Relaxed structures: ZrNbGe2Sb2

One point defect at a time was put into ZrNbGe2Sb2: Zr-on-Ge antisite; C interstitial. The perfect cell has 24 atoms. Its lattice was held, and the atoms relaxed.

ZrNbGe2Sb2 (P4mm), relaxed in rev-vdW-DF2 (CP2K):
{"group": "P4mm", "cell": {"a": 3.825, "c": 8.51}, "sites": [["Ge", "2c", 0, 0.5, 0.2537], ["Nb", "1b", 0.5, 0.5, 0.4944], ["Sb", "1a", 0, 0, 0.6287], ["Sb", "1b", 0.5, 0.5, 0.8585], ["Zr", "1a", 0, 0, 0.9997]]}

A neutral Zr-on-Ge antisite in ZrNbGe2Sb2 (P4mm), 24-atom cell, relaxed in r2SCAN (our DFT code):
{"group": "Imm2", "cell": {"a": 7.546, "b": 7.546, "c": 16.966}, "sites": [["Ge", "2a", 0, 0, 0.3705], ["Ge", "2a", 0, 0, 0.874], ["Ge", "2b", 0, 0.5, 0.8738], ["Ge", "8e", 0.2439, 0.2526, 0.8732], ["Nb", "4c", 0.2359, 0, 0.7507], ["Nb", "4c", 0.2477, 0.5, 0.7524], ["Sb", "4c", 0.2471, 0.5, 0.0738], ["Sb", "4c", 0.2473, 0.5, 0.5714], ["Sb", "4d", 0, 0.2515, 0.1873], ["Sb", "4d", 0, 0.2552, 0.6842], ["Zr", "2b", 0, 0.5, 0.3659], ["Zr", "4d", 0, 0.2413, 0.5016], ["Zr", "4d", 0, 0.252, 0.0014]]}

A neutral Zr-on-Ge antisite in ZrNbGe2Sb2 (P4mm), 24-atom cell, relaxed in PBEsol (our DFT code):
{"group": "Imm2", "cell": {"a": 7.475, "b": 7.475, "c": 16.825}, "sites": [["Ge", "2a", 0, 0, 0.3704], ["Ge", "2a", 0, 0, 0.8748], ["Ge", "2b", 0, 0.5, 0.8739], ["Ge", "8e", 0.2442, 0.2531, 0.8731], ["Nb", "4c", 0.2377, 0, 0.7512], ["Nb", "4c", 0.2475, 0.5, 0.752], ["Sb", "4c", 0.2474, 0.5, 0.0735], ["Sb", "4c", 0.2475, 0.5, 0.5719], ["Sb", "4d", 0, 0.2516, 0.1867], ["Sb", "4d", 0, 0.254, 0.6839], ["Zr", "2b", 0, 0.5, 0.368], ["Zr", "4d", 0, 0.2421, 0.501], ["Zr", "4d", 0, 0.252, 0.0014]]}

A neutral Zr-on-Ge antisite in ZrNbGe2Sb2 (P4mm), 24-atom cell, relaxed in rev-vdW-DF2 (CP2K):
{"group": "Imm2", "cell": {"a": 7.65, "b": 7.65, "c": 17.019}, "sites": [["Ge", "2a", 0, 0, 0.3711], ["Ge", "2a", 0, 0, 0.8748], ["Ge", "2b", 0, 0.5, 0.8744], ["Ge", "8e", 0.2456, 0.2509, 0.8738], ["Nb", "4c", 0.2365, 0, 0.7511], ["Nb", "4c", 0.2474, 0.5, 0.7527], ["Sb", "4c", 0.2478, 0.5, 0.0711], ["Sb", "4c", 0.2479, 0.5, 0.5692], ["Sb", "4d", 0, 0.2513, 0.1883], ["Sb", "4d", 0, 0.2548, 0.6854], ["Zr", "2b", 0, 0.5, 0.3659], ["Zr", "4d", 0, 0.2431, 0.5012], ["Zr", "4d", 0, 0.2523, 0.0015]]}

A neutral C interstitial in ZrNbGe2Sb2 (P4mm), 24-atom cell, relaxed in r2SCAN (our DFT code):
25
Lattice="0 -7.5464 0 -7.5464 0 0 3.7732 -3.7732 -8.4832" pbc="T T T"
Zr 0.075 -7.54 -8.447
Zr 0.075 -3.78 -8.447
Ge -3.698 -9.433 -6.42
Ge 0.075 -9.433 -6.343
Ge -1.843 -7.528 -6.341
Ge 1.994 -7.528 -6.341
Ge -3.698 -5.66 -6.337
Ge 0.075 -5.66 -6.305
Ge -1.843 -3.792 -6.341
Ge 1.994 -3.792 -6.341
Nb -5.419 -9.433 -4.309
Nb -1.977 -9.433 -4.309
C 0.075 -9.433 -4.295
Nb -5.565 -5.66 -4.294
Nb -1.831 -5.66 -4.294
Sb -3.698 -7.497 -3.08
Sb 0.075 -7.483 -3.092
Sb -3.698 -3.823 -3.08
Sb 0.075 -3.836 -3.092
Sb -5.579 -5.66 -1.217
Sb -1.816 -5.66 -1.217
Sb -5.544 -1.887 -1.229
Sb -1.851 -1.887 -1.229
Zr -7.471 -3.744 -0.031
Zr -7.471 -0.029 -0.031

A neutral C interstitial in ZrNbGe2Sb2 (P4mm), 24-atom cell, relaxed in PBEsol (our DFT code):
25
Lattice="0 -7.475 0 -7.475 0 0 3.7375 -3.7375 -8.4123" pbc="T T T"
Zr 0.075 -7.468 -8.377
Zr 0.075 -3.744 -8.377
Ge -3.663 -9.344 -6.377
Ge 0.075 -9.344 -6.306
Ge -1.826 -7.457 -6.29
Ge 1.975 -7.457 -6.29
Ge -3.663 -5.606 -6.288
Ge 0.075 -5.606 -6.254
Ge -1.826 -3.755 -6.29
Ge 1.975 -3.755 -6.29
Nb -5.362 -9.344 -4.272
Nb -1.964 -9.344 -4.272
C 0.075 -9.344 -4.258
Nb -5.512 -5.606 -4.258
Nb -1.813 -5.606 -4.258
Sb 0.075 -7.412 -3.06
Sb 0.075 -3.801 -3.06
Sb -3.663 -7.423 -3.048
Sb -3.663 -3.79 -3.048
Sb -5.525 -5.606 -1.201
Sb -1.801 -5.606 -1.201
Sb -5.492 -1.869 -1.219
Sb -1.833 -1.869 -1.219
Zr -7.4 -3.707 -0.031
Zr -7.4 -0.03 -0.031

A neutral C interstitial in ZrNbGe2Sb2 (P4mm), 24-atom cell, relaxed in rev-vdW-DF2 (CP2K):
25
Lattice="0 -7.6496 0 -7.6496 0 0 3.8248 -3.8248 -8.5096" pbc="T T T"
Zr 0.076 -7.634 -8.484
Zr 0.076 -3.841 -8.484
Ge -3.748 -9.562 -6.435
Ge 0.076 -9.562 -6.412
Ge -1.866 -7.631 -6.364
Ge 2.019 -7.631 -6.364
Ge -3.748 -5.737 -6.364
Ge -1.866 -3.843 -6.364
Ge 2.019 -3.843 -6.364
Ge 0.076 -5.737 -6.336
Nb -5.515 -9.562 -4.319
Nb -1.981 -9.562 -4.319
C 0.076 -9.562 -4.332
Nb -5.639 -5.737 -4.309
Nb -1.858 -5.737 -4.309
Sb -3.748 -7.606 -3.122
Sb 0.076 -7.566 -3.106
Sb -3.748 -3.868 -3.122
Sb 0.076 -3.908 -3.106
Sb -5.653 -5.737 -1.168
Sb -1.843 -5.737 -1.168
Sb -5.631 -1.912 -1.197
Sb -1.866 -1.912 -1.197
Zr -7.573 -3.796 -0.026
Zr -7.573 -0.028 -0.026
